Relaxed structures: TiO2

Hydrostatic pressure was applied to TiO2. The atoms and the lattice relaxed at each pressure.

TiO2 (P21/c), at 4 GPa, relaxed in PBEsol:
{"group": "P2_1/c", "cell": {"a": 4.742, "b": 4.846, "c": 4.956, "beta": 99.86}, "sites": [["O", "4e", 0.0681, 0.1659, 0.8405], ["O", "4e", 0.4407, 0.7408, 0.9743], ["Ti", "4e", 0.2797, 0.0536, 0.2124]]}

TiO2 (P21/c), at 8 GPa, relaxed in PBEsol:
{"group": "P2_1/c", "cell": {"a": 4.703, "b": 4.839, "c": 4.906, "beta": 99.65}, "sites": [["O", "4e", 0.0718, 0.1575, 0.8327], ["O", "4e", 0.4382, 0.7397, 0.9785], ["Ti", "4e", 0.2803, 0.0523, 0.2115]]}

TiO2 (P21/c), at 12 GPa, relaxed in PBEsol:
{"group": "P2_1/c", "cell": {"a": 4.663, "b": 4.839, "c": 4.849, "beta": 99.35}, "sites": [["O", "4e", 0.0761, 0.1473, 0.8235], ["O", "4e", 0.4363, 0.7384, 0.9824], ["Ti", "4e", 0.2804, 0.0507, 0.211]]}

TiO2 (P21/c), at 16 GPa, relaxed in PBEsol:
{"group": "P2_1/c", "cell": {"a": 4.625, "b": 4.838, "c": 4.795, "beta": 99.02}, "sites": [["O", "4e", 0.0801, 0.1384, 0.815], ["O", "4e", 0.4351, 0.7373, 0.9857], ["Ti", "4e", 0.2802, 0.0491, 0.2108]]}
